Relaxed structures: Ga4P3N

Superlattices of Ga4P3N and Al4P3N were built with (100) interfaces. Each has n planes of Ga and then n of Al, and n was varied. Indices refer to the conventional cell of the ordered crystal (Amm2). On the cubic axes of the simpler crystal in which P and N aren't told apart, (100) is of the type {110}. Each stands free: its atoms and lattice relaxed, so the two kinds of layer share one in-plane lattice. The two pure crystals are given unstrained, in the same structure.

Al4P3N (Amm2), relaxed in LDA (VASP):
{"group": "Amm2", "cell": {"a": 3.64, "b": 7.349, "c": 10.302}, "sites": [["Al", "2b", 0.5, 0, 0.0014], ["Al", "2b", 0.5, 0, 0.475], ["Al", "4d", 0, 0.2182, 0.2642], ["N", "2a", 0, 0, 0.3732], ["P", "2a", 0, 0, 0.8694], ["P", "4e", 0.5, 0.2456, 0.6263]]}
